Relaxed structures: RbK2IrH6

In RbK2IrH6, one Rb atom in 4 was replaced by Sr or Cs. All runs used one cell of 40 atoms, in which the atoms and the lattice relaxed.

RbK2IrH6 (Fm-3m), relaxed in PBEsol (GPAW):
{"group": "Fm-3m", "cell": {"a": 8.427}, "sites": [["H", "24e", 0, 0, 0.3023], ["Ir", "4b", 0, 0, 0.5], ["K", "8c", 0.25, 0.25, 0.25], ["Rb", "4a", 0, 0, 0]]}

RbK2IrH6 (Fm-3m), relaxed in TM (VASP):
{"group": "Fm-3m", "cell": {"a": 8.428}, "sites": [["H", "24e", 0, 0, 0.3012], ["Ir", "4b", 0, 0, 0.5], ["K", "8c", 0.25, 0.25, 0.25], ["Rb", "4a", 0, 0, 0]]}

Sr substituting for Rb in RbK2IrH6 (Fm-3m), 1 in 4, spin-polarized, relaxed in r2SCAN (VASP):
{"group": "Pm-3m", "cell": {"a": 8.471}, "sites": [["H", "6e", 0, 0, 0.2979], ["H", "6f", 0.303, 0.5, 0.5], ["H", "12h", 0, 0.1973, 0.5], ["Ir", "1b", 0.5, 0.5, 0.5], ["Ir", "3d", 0, 0, 0.5], ["K", "8g", 0.2527, 0.2527, 0.2527], ["Rb", "3c", 0, 0.5, 0.5], ["Sr", "1a", 0, 0, 0]]}

Sr substituting for Rb in RbK2IrH6 (Fm-3m), 1 in 4, spin-polarized, relaxed in PBEsol (GPAW):
{"group": "Pm-3m", "cell": {"a": 8.403}, "sites": [["H", "6e", 0, 0, 0.2976], ["H", "6f", 0.3019, 0.5, 0.5], ["H", "12h", 0, 0.1984, 0.5], ["Ir", "1b", 0.5, 0.5, 0.5], ["Ir", "3d", 0, 0, 0.5], ["K", "8g", 0.2525, 0.2525, 0.2525], ["Rb", "3c", 0, 0.5, 0.5], ["Sr", "1a", 0, 0, 0]]}

Sr substituting for Rb in RbK2IrH6 (Fm-3m), 1 in 4, spin-polarized, relaxed in TM (VASP):
{"group": "Pm-3m", "cell": {"a": 8.4}, "sites": [["H", "6e", 0, 0, 0.2957], ["H", "6f", 0.3007, 0.5, 0.5], ["H", "12h", 0, 0.1996, 0.5], ["Ir", "1b", 0.5, 0.5, 0.5], ["Ir", "3d", 0, 0, 0.5], ["K", "8g", 0.2529, 0.2529, 0.2529], ["Rb", "3c", 0, 0.5, 0.5], ["Sr", "1a", 0, 0, 0]]}

Cs substituting for Rb in RbK2IrH6 (Fm-3m), 1 in 4, relaxed in r2SCAN (VASP):
{"group": "Pm-3m", "cell": {"a": 8.56}, "sites": [["Cs", "1a", 0, 0, 0], ["H", "6e", 0, 0, 0.3063], ["H", "6f", 0.3045, 0.5, 0.5], ["H", "12h", 0, 0.1955, 0.5], ["Ir", "1b", 0.5, 0.5, 0.5], ["Ir", "3d", 0, 0, 0.5], ["K", "8g", 0.2505, 0.2505, 0.2505], ["Rb", "3c", 0, 0.5, 0.5]]}

Cs substituting for Rb in RbK2IrH6 (Fm-3m), 1 in 4, relaxed in PBEsol (GPAW):
{"group": "Pm-3m", "cell": {"a": 8.482}, "sites": [["Cs", "1a", 0, 0, 0], ["H", "6e", 0, 0, 0.3049], ["H", "6f", 0.3033, 0.5, 0.5], ["H", "12h", 0, 0.1968, 0.5], ["Ir", "1b", 0.5, 0.5, 0.5], ["Ir", "3d", 0, 0, 0.5], ["K", "8g", 0.2505, 0.2505, 0.2505], ["Rb", "3c", 0, 0.5, 0.5]]}

Cs substituting for Rb in RbK2IrH6 (Fm-3m), 1 in 4, relaxed in TM (VASP):
{"group": "Pm-3m", "cell": {"a": 8.484}, "sites": [["Cs", "1a", 0, 0, 0], ["H", "6e", 0, 0, 0.3042], ["H", "6f", 0.3021, 0.5, 0.5], ["H", "12h", 0, 0.1979, 0.5], ["Ir", "1b", 0.5, 0.5, 0.5], ["Ir", "3d", 0, 0, 0.5], ["K", "8g", 0.2505, 0.2505, 0.2505], ["Rb", "3c", 0, 0.5, 0.5]]}
